Relaxed structures: AlB4N5

A uniaxial stress strained AlB4N5 along [001]. Positive strain is tensile. The atoms and the rest of the lattice relaxed, so that the only stress is the imposed one.

AlB4N5 (I-4), relaxed in HSE06 (VASP):
{"group": "I-4", "cell": {"a": 5.921, "c": 3.778}, "sites": [["Al", "2b", 0, 0, 0.5], ["B", "8g", 0.0982, 0.3051, 0.0055], ["N", "2d", 0, 0.5, 0.75], ["N", "8g", 0.1118, 0.7805, 0.216]]}

AlB4N5 (I-4), relaxed in TPSS (VASP):
{"group": "I-4", "cell": {"a": 5.964, "c": 3.807}, "sites": [["Al", "2b", 0, 0, 0.5], ["B", "8g", 0.0983, 0.3051, 0.0055], ["N", "2d", 0, 0.5, 0.75], ["N", "8g", 0.1117, 0.7807, 0.216]]}

AlB4N5 (I-4), -3% uniaxial strain along [001], relaxed in HSE06 (VASP):
{"group": "I-4", "cell": {"a": 5.968, "c": 3.665}, "sites": [["Al", "2b", 0, 0, 0.5], ["B", "8g", 0.0983, 0.3053, 0.0055], ["N", "2d", 0, 0.5, 0.75], ["N", "8g", 0.1116, 0.7802, 0.2167]]}

AlB4N5 (I-4), -3% uniaxial strain along [001], relaxed in PBEsol (VASP):
{"group": "I-4", "cell": {"a": 5.985, "c": 3.677}, "sites": [["Al", "2b", 0, 0, 0.5], ["B", "8g", 0.0984, 0.3053, 0.0053], ["N", "2d", 0, 0.5, 0.75], ["N", "8g", 0.1119, 0.7798, 0.2159]]}

AlB4N5 (I-4), -3% uniaxial strain along [001], relaxed in r2SCAN (VASP):
{"group": "I-4", "cell": {"a": 5.991, "c": 3.679}, "sites": [["Al", "2b", 0, 0, 0.5], ["B", "8g", 0.0983, 0.3052, 0.0057], ["N", "2d", 0, 0.5, 0.75], ["N", "8g", 0.1112, 0.7807, 0.2177]]}

AlB4N5 (I-4), -3% uniaxial strain along [001], relaxed in TPSS (VASP):
{"group": "I-4", "cell": {"a": 6.012, "c": 3.693}, "sites": [["Al", "2b", 0, 0, 0.5], ["B", "8g", 0.0984, 0.3054, 0.0054], ["N", "2d", 0, 0.5, 0.75], ["N", "8g", 0.1115, 0.7803, 0.2168]]}

AlB4N5 (I-4), -1.5% uniaxial strain along [001], relaxed in HSE06 (VASP):
{"group": "I-4", "cell": {"a": 5.944, "c": 3.722}, "sites": [["Al", "2b", 0, 0, 0.5], ["B", "8g", 0.0983, 0.3053, 0.0055], ["N", "2d", 0, 0.5, 0.75], ["N", "8g", 0.1117, 0.7804, 0.2164]]}

AlB4N5 (I-4), -1.5% uniaxial strain along [001], relaxed in PBEsol (VASP):
{"group": "I-4", "cell": {"a": 5.96, "c": 3.733}, "sites": [["Al", "2b", 0, 0, 0.5], ["B", "8g", 0.0984, 0.3053, 0.0054], ["N", "2d", 0, 0.5, 0.75], ["N", "8g", 0.112, 0.78, 0.2156]]}

AlB4N5 (I-4), -1.5% uniaxial strain along [001], relaxed in r2SCAN (VASP):
{"group": "I-4", "cell": {"a": 5.967, "c": 3.736}, "sites": [["Al", "2b", 0, 0, 0.5], ["B", "8g", 0.0983, 0.305, 0.0057], ["N", "2d", 0, 0.5, 0.75], ["N", "8g", 0.1113, 0.7809, 0.2173]]}

AlB4N5 (I-4), -1.5% uniaxial strain along [001], relaxed in TPSS (VASP):
{"group": "I-4", "cell": {"a": 5.987, "c": 3.75}, "sites": [["Al", "2b", 0, 0, 0.5], ["B", "8g", 0.0983, 0.3052, 0.0054], ["N", "2d", 0, 0.5, 0.75], ["N", "8g", 0.1116, 0.7805, 0.2164]]}

AlB4N5 (I-4), +1.5% uniaxial strain along [001], relaxed in HSE06 (VASP):
{"group": "I-4", "cell": {"a": 5.901, "c": 3.835}, "sites": [["Al", "2b", 0, 0, 0.5], ["B", "8g", 0.0981, 0.305, 0.0056], ["N", "2d", 0, 0.5, 0.75], ["N", "8g", 0.1119, 0.7807, 0.2156]]}

AlB4N5 (I-4), +1.5% uniaxial strain along [001], relaxed in PBEsol (VASP):
{"group": "I-4", "cell": {"a": 5.915, "c": 3.847}, "sites": [["Al", "2b", 0, 0, 0.5], ["B", "8g", 0.0983, 0.305, 0.0055], ["N", "2d", 0, 0.5, 0.75], ["N", "8g", 0.1122, 0.7803, 0.2147]]}

AlB4N5 (I-4), +1.5% uniaxial strain along [001], relaxed in r2SCAN (VASP):
{"group": "I-4", "cell": {"a": 5.924, "c": 3.85}, "sites": [["Al", "2b", 0, 0, 0.5], ["B", "8g", 0.0981, 0.3047, 0.0057], ["N", "2d", 0, 0.5, 0.75], ["N", "8g", 0.1115, 0.7813, 0.2164]]}

AlB4N5 (I-4), +1.5% uniaxial strain along [001], relaxed in TPSS (VASP):
{"group": "I-4", "cell": {"a": 5.943, "c": 3.864}, "sites": [["Al", "2b", 0, 0, 0.5], ["B", "8g", 0.0982, 0.3049, 0.0055], ["N", "2d", 0, 0.5, 0.75], ["N", "8g", 0.1117, 0.7809, 0.2156]]}

AlB4N5 (I-4), +3% uniaxial strain along [001], relaxed in HSE06 (VASP):
{"group": "I-4", "cell": {"a": 5.881, "c": 3.892}, "sites": [["Al", "2b", 0, 0, 0.5], ["B", "8g", 0.098, 0.3048, 0.0056], ["N", "2d", 0, 0.5, 0.75], ["N", "8g", 0.1119, 0.781, 0.2152]]}

AlB4N5 (I-4), +3% uniaxial strain along [001], relaxed in PBEsol (VASP):
{"group": "I-4", "cell": {"a": 5.895, "c": 3.904}, "sites": [["Al", "2b", 0, 0, 0.5], ["B", "8g", 0.0982, 0.3049, 0.0055], ["N", "2d", 0, 0.5, 0.75], ["N", "8g", 0.1122, 0.7806, 0.2143]]}

AlB4N5 (I-4), +3% uniaxial strain along [001], relaxed in r2SCAN (VASP):
{"group": "I-4", "cell": {"a": 5.905, "c": 3.907}, "sites": [["Al", "2b", 0, 0, 0.5], ["B", "8g", 0.098, 0.3045, 0.0056], ["N", "2d", 0, 0.5, 0.75], ["N", "8g", 0.1115, 0.7815, 0.2159]]}

AlB4N5 (I-4), +3% uniaxial strain along [001], relaxed in TPSS (VASP):
{"group": "I-4", "cell": {"a": 5.924, "c": 3.921}, "sites": [["Al", "2b", 0, 0, 0.5], ["B", "8g", 0.0981, 0.3047, 0.0055], ["N", "2d", 0, 0.5, 0.75], ["N", "8g", 0.1118, 0.7811, 0.2151]]}

AlB4N5 (I-4), +3% uniaxial strain along [001], other dimensions held, relaxed in HSE06 (VASP):
{"group": "I-4", "cell": {"a": 5.921, "c": 3.892}, "sites": [["Al", "2b", 0, 0, 0.5], ["B", "8g", 0.098, 0.3047, 0.0057], ["N", "2d", 0, 0.5, 0.75], ["N", "8g", 0.1118, 0.781, 0.2155]]}

AlB4N5 (I-4), +3% uniaxial strain along [001], other dimensions held, relaxed in PBEsol (VASP):
{"group": "I-4", "cell": {"a": 5.937, "c": 3.904}, "sites": [["Al", "2b", 0, 0, 0.5], ["B", "8g", 0.0982, 0.3048, 0.0057], ["N", "2d", 0, 0.5, 0.75], ["N", "8g", 0.1121, 0.7806, 0.2147]]}

AlB4N5 (I-4), +3% uniaxial strain along [001], other dimensions held, relaxed in r2SCAN (VASP):
{"group": "I-4", "cell": {"a": 5.945, "c": 3.907}, "sites": [["Al", "2b", 0, 0, 0.5], ["B", "8g", 0.0979, 0.3044, 0.0058], ["N", "2d", 0, 0.5, 0.75], ["N", "8g", 0.1113, 0.7815, 0.2163]]}

AlB4N5 (I-4), +3% uniaxial strain along [001], other dimensions held, relaxed in TPSS (VASP):
{"group": "I-4", "cell": {"a": 5.964, "c": 3.921}, "sites": [["Al", "2b", 0, 0, 0.5], ["B", "8g", 0.098, 0.3047, 0.0056], ["N", "2d", 0, 0.5, 0.75], ["N", "8g", 0.1116, 0.7812, 0.2155]]}
